Relaxed structures: MgInBr2Cl

In MgInBr2Cl, a fraction x of the Br atoms was replaced by I. Every composition used one cell of 10 atoms with 4 of these sites, and the atoms and the lattice relaxed.

MgInBr2Cl (P4/mmm), relaxed in WC (GPAW):
{"group": "P4/mmm", "cell": {"a": 5.277, "c": 4.826}, "sites": [["Br", "2f", 0, 0.5, 0], ["Cl", "1b", 0, 0, 0.5], ["In", "1d", 0.5, 0.5, 0.5], ["Mg", "1a", 0, 0, 0]]}

MgInBr2Cl (P4/mmm), relaxed in BEEF-vdW (VASP):
{"group": "P4/mmm", "cell": {"a": 5.448, "c": 4.933}, "sites": [["Br", "2f", 0, 0.5, 0], ["Cl", "1b", 0, 0, 0.5], ["In", "1d", 0.5, 0.5, 0.5], ["Mg", "1a", 0, 0, 0]]}

MgInBr2Cl (P4/mmm), relaxed in TPSSh (VASP):
{"group": "P4/mmm", "cell": {"a": 5.342, "c": 4.875}, "sites": [["Br", "2f", 0, 0.5, 0], ["Cl", "1b", 0, 0, 0.5], ["In", "1d", 0.5, 0.5, 0.5], ["Mg", "1a", 0, 0, 0]]}

MgInBr2Cl (P4/mmm), relaxed in vdW-DF (SIESTA):
{"group": "P4/mmm", "cell": {"a": 5.529, "c": 5.024}, "sites": [["Br", "2f", 0, 0.5, 0], ["Cl", "1b", 0, 0, 0.5], ["In", "1d", 0.5, 0.5, 0.5], ["Mg", "1a", 0, 0, 0]]}

Mg2In2IBr3Cl2 (Fmmm), unstable to distortion according to a learned potential, relaxed in PBEsol (our DFT code):
{"group": "Fmmm", "cell": {"a": 9.624, "b": 10.542, "c": 11.103}, "sites": [["Br", "4a", 0, 0, 0], ["Br", "8c", 0, 0.25, 0.25], ["Cl", "8d", 0.25, 0, 0.25], ["I", "4b", 0, 0, 0.5], ["In", "8e", 0.25, 0.25, 0], ["Mg", "8i", 0, 0, 0.2399]]}

Mg2In2IBr3Cl2 (Fmmm), unstable to distortion according to a learned potential, relaxed in r2SCAN (our DFT code):
{"group": "Fmmm", "cell": {"a": 9.707, "b": 10.676, "c": 11.265}, "sites": [["Br", "4a", 0, 0, 0], ["Br", "8c", 0, 0.25, 0.25], ["Cl", "8d", 0.25, 0, 0.25], ["I", "4b", 0, 0, 0.5], ["In", "8e", 0.25, 0.25, 0], ["Mg", "8i", 0, 0, 0.2399]]}

Mg2In2IBr3Cl2 (Fmmm), unstable to distortion according to a learned potential, relaxed in BEEF-vdW (VASP):
{"group": "Fmmm", "cell": {"a": 9.824, "b": 10.885, "c": 11.488}, "sites": [["Br", "4a", 0, 0, 0], ["Br", "8c", 0, 0.25, 0.25], ["Cl", "8d", 0.25, 0, 0.25], ["I", "4b", 0, 0, 0.5], ["In", "8e", 0.25, 0.25, 0], ["Mg", "8i", 0, 0, 0.2404]]}

Mg2In2IBr3Cl2 (Fmmm), unstable to distortion according to a learned potential, relaxed in TPSSh (VASP):
{"group": "Fmmm", "cell": {"a": 9.714, "b": 10.677, "c": 11.245}, "sites": [["Br", "4a", 0, 0, 0], ["Br", "8c", 0, 0.25, 0.25], ["Cl", "8d", 0.25, 0, 0.25], ["I", "4b", 0, 0, 0.5], ["In", "8e", 0.25, 0.25, 0], ["Mg", "8i", 0, 0, 0.24]]}

MgInIBrCl (Pmmm), relaxed in HSE06 (our DFT code):
{"group": "Pmmm", "cell": {"a": 4.861, "b": 5.342, "c": 5.935}, "sites": [["Br", "1e", 0, 0.5, 0], ["Cl", "1b", 0.5, 0, 0], ["I", "1c", 0, 0, 0.5], ["In", "1h", 0.5, 0.5, 0.5], ["Mg", "1a", 0, 0, 0]]}

MgInIBrCl (Pmmm), relaxed in PBEsol (our DFT code):
{"group": "Pmmm", "cell": {"a": 4.807, "b": 5.263, "c": 5.814}, "sites": [["Br", "1e", 0, 0.5, 0], ["Cl", "1b", 0.5, 0, 0], ["I", "1c", 0, 0, 0.5], ["In", "1h", 0.5, 0.5, 0.5], ["Mg", "1a", 0, 0, 0]]}

MgInIBrCl (Pmmm), relaxed in r2SCAN (our DFT code):
{"group": "Pmmm", "cell": {"a": 4.849, "b": 5.332, "c": 5.909}, "sites": [["Br", "1e", 0, 0.5, 0], ["Cl", "1b", 0.5, 0, 0], ["I", "1c", 0, 0, 0.5], ["In", "1h", 0.5, 0.5, 0.5], ["Mg", "1a", 0, 0, 0]]}

MgInIBrCl (Pmmm), relaxed in WC (GPAW):
{"group": "Pmmm", "cell": {"a": 4.802, "b": 5.261, "c": 5.812}, "sites": [["Br", "1e", 0, 0.5, 0], ["Cl", "1b", 0.5, 0, 0], ["I", "1c", 0, 0, 0.5], ["In", "1h", 0.5, 0.5, 0.5], ["Mg", "1a", 0, 0, 0]]}

MgInIBrCl (Pmmm), relaxed in BEEF-vdW (VASP):
{"group": "Pmmm", "cell": {"a": 4.909, "b": 5.434, "c": 6.03}, "sites": [["Br", "1e", 0, 0.5, 0], ["Cl", "1b", 0.5, 0, 0], ["I", "1c", 0, 0, 0.5], ["In", "1h", 0.5, 0.5, 0.5], ["Mg", "1a", 0, 0, 0]]}

MgInIBrCl (Pmmm), relaxed in TPSSh (VASP):
{"group": "Pmmm", "cell": {"a": 4.853, "b": 5.333, "c": 5.893}, "sites": [["Br", "1e", 0, 0.5, 0], ["Cl", "1b", 0.5, 0, 0], ["I", "1c", 0, 0, 0.5], ["In", "1h", 0.5, 0.5, 0.5], ["Mg", "1a", 0, 0, 0]]}

MgInIBrCl (Pmmm), relaxed in vdW-DF (SIESTA):
{"group": "Pmmm", "cell": {"a": 5.001, "b": 5.514, "c": 6.101}, "sites": [["Br", "1e", 0, 0.5, 0], ["Cl", "1b", 0.5, 0, 0], ["I", "1c", 0, 0, 0.5], ["In", "1h", 0.5, 0.5, 0.5], ["Mg", "1a", 0, 0, 0]]}

Mg2In2I3BrCl2 (Fmmm), unstable to distortion according to a learned potential, relaxed in PBEsol (our DFT code):
{"group": "Fmmm", "cell": {"a": 9.535, "b": 11.058, "c": 11.593}, "sites": [["Br", "4a", 0, 0, 0], ["Cl", "8e", 0.25, 0.25, 0], ["I", "4b", 0, 0, 0.5], ["I", "8c", 0, 0.25, 0.25], ["In", "8d", 0.25, 0, 0.25], ["Mg", "8h", 0, 0.2392, 0]]}

Mg2In2I3BrCl2 (Fmmm), unstable to distortion according to a learned potential, relaxed in r2SCAN (our DFT code):
{"group": "Fmmm", "cell": {"a": 9.611, "b": 11.232, "c": 11.8}, "sites": [["Br", "4a", 0, 0, 0], ["Cl", "8e", 0.25, 0.25, 0], ["I", "4b", 0, 0, 0.5], ["I", "8c", 0, 0.25, 0.25], ["In", "8d", 0.25, 0, 0.25], ["Mg", "8h", 0, 0.2391, 0]]}

Mg2In2I3BrCl2 (Fmmm), unstable to distortion according to a learned potential, relaxed in BEEF-vdW (VASP):
{"group": "Fmmm", "cell": {"a": 9.734, "b": 11.438, "c": 12.026}, "sites": [["Br", "4a", 0, 0, 0], ["Cl", "8e", 0.25, 0.25, 0], ["I", "4b", 0, 0, 0.5], ["I", "8c", 0, 0.25, 0.25], ["In", "8d", 0.25, 0, 0.25], ["Mg", "8h", 0, 0.2392, 0]]}

Mg2In2I3BrCl2 (Fmmm), unstable to distortion according to a learned potential, relaxed in TPSSh (VASP):
{"group": "Fmmm", "cell": {"a": 9.623, "b": 11.213, "c": 11.763}, "sites": [["Br", "4a", 0, 0, 0], ["Cl", "8e", 0.25, 0.25, 0], ["I", "4b", 0, 0, 0.5], ["I", "8c", 0, 0.25, 0.25], ["In", "8d", 0.25, 0, 0.25], ["Mg", "8h", 0, 0.2392, 0]]}

MgInI2Cl (P4/mmm), relaxed in HSE06 (our DFT code):
{"group": "P4/mmm", "cell": {"a": 5.89, "c": 4.8}, "sites": [["Cl", "1b", 0, 0, 0.5], ["I", "2f", 0, 0.5, 0], ["In", "1d", 0.5, 0.5, 0.5], ["Mg", "1a", 0, 0, 0]]}

MgInI2Cl (P4/mmm), relaxed in PBEsol (our DFT code):
{"group": "P4/mmm", "cell": {"a": 5.779, "c": 4.75}, "sites": [["Cl", "1b", 0, 0, 0.5], ["I", "2f", 0, 0.5, 0], ["In", "1d", 0.5, 0.5, 0.5], ["Mg", "1a", 0, 0, 0]]}

MgInI2Cl (P4/mmm), relaxed in r2SCAN (our DFT code):
{"group": "P4/mmm", "cell": {"a": 5.885, "c": 4.787}, "sites": [["Cl", "1b", 0, 0, 0.5], ["I", "2f", 0, 0.5, 0], ["In", "1d", 0.5, 0.5, 0.5], ["Mg", "1a", 0, 0, 0]]}

MgInI2Cl (P4/mmm), relaxed in WC (GPAW):
{"group": "P4/mmm", "cell": {"a": 5.779, "c": 4.744}, "sites": [["Cl", "1b", 0, 0, 0.5], ["I", "2f", 0, 0.5, 0], ["In", "1d", 0.5, 0.5, 0.5], ["Mg", "1a", 0, 0, 0]]}

MgInI2Cl (P4/mmm), relaxed in BEEF-vdW (VASP):
{"group": "P4/mmm", "cell": {"a": 5.989, "c": 4.849}, "sites": [["Cl", "1b", 0, 0, 0.5], ["I", "2f", 0, 0.5, 0], ["In", "1d", 0.5, 0.5, 0.5], ["Mg", "1a", 0, 0, 0]]}

MgInI2Cl (P4/mmm), relaxed in TPSSh (VASP):
{"group": "P4/mmm", "cell": {"a": 5.866, "c": 4.793}, "sites": [["Cl", "1b", 0, 0, 0.5], ["I", "2f", 0, 0.5, 0], ["In", "1d", 0.5, 0.5, 0.5], ["Mg", "1a", 0, 0, 0]]}

MgInI2Cl (P4/mmm), relaxed in vdW-DF (SIESTA):
{"group": "P4/mmm", "cell": {"a": 6.075, "c": 4.938}, "sites": [["Cl", "1b", 0, 0, 0.5], ["I", "2f", 0, 0.5, 0], ["In", "1d", 0.5, 0.5, 0.5], ["Mg", "1a", 0, 0, 0]]}
